Computed properties of NbMoO4 (Cm)

NbMoO4 was built from NbWO4 (Cm; itself made from WS2 by substitution) by replacing W by Mo.

Method
PBE+D3(BJ): plane-wave DFT (GPAW), gave the structure

Computing times, on virtual CPUs of a shared server
Method | k-points | One run
PBE+D3(BJ) (GPAW) | 13×8×13 | 4.7 min on 8 CPUs
One run is the wall time to compute the 6-atom cell from scratch, at fixed geometry with those k-points, plus any analysis of its bands, orbitals and charges, which differs between methods.

The density of states is a broadened average over interpolated bands, and can be 20% or more from the value at the Fermi level itself.

Structure
The crystal is monoclinic (Cm). Its primitive cell in POSCAR format:
NbMoO4
1.0
0 2.886 0
-0.7074 0 4.9606
4.9638 -1.443 -0.1523
O Nb Mo
4 1 1
Direct
0.8773 0.288 0.7547
0.1209 0.3709 0.2417
0.3776 0.7961 0.7552
0.6202 0.8782 0.2403
0.4989 0.4971 0.9979
0.999 0.001 0.998

Properties
Property | PBE+D3(BJ)
Formation energy (eV/atom) | −2.069
Volume per atom (Å³) | 11.79
Density of states at E_F (states/eV per atom) | 0.35

It has no band gap in PBE+D3(BJ), and the states at the Fermi level are mainly Mo d, Nb d and O p.